Relaxed structures: BaSnO3

In BaSnO3, a fraction x of the Sn atoms was replaced by Ti. Every composition used one cell of 10 atoms with 2 of these sites, and the atoms and the lattice relaxed.

BaSnO3 (Pm-3m), relaxed in N12 (VASP):
{"group": "Pm-3m", "cell": {"a": 4.113}, "sites": [["Ba", "1b", 0.5, 0.5, 0.5], ["O", "3d", 0, 0, 0.5], ["Sn", "1a", 0, 0, 0]]}

Ba2TiSnO6 (Fm-3m), relaxed in N12 (VASP):
{"group": "Fm-3m", "cell": {"a": 8.076}, "sites": [["Ba", "8c", 0.25, 0.25, 0.25], ["O", "24e", 0, 0, 0.2437], ["Sn", "4b", 0, 0, 0.5], ["Ti", "4a", 0, 0, 0]]}

BaTiO3 (Pm-3m), relaxed in N12 (VASP):
{"group": "Pm-3m", "cell": {"a": 3.965}, "sites": [["Ba", "1b", 0.5, 0.5, 0.5], ["O", "3d", 0, 0, 0.5], ["Ti", "1a", 0, 0, 0]]}
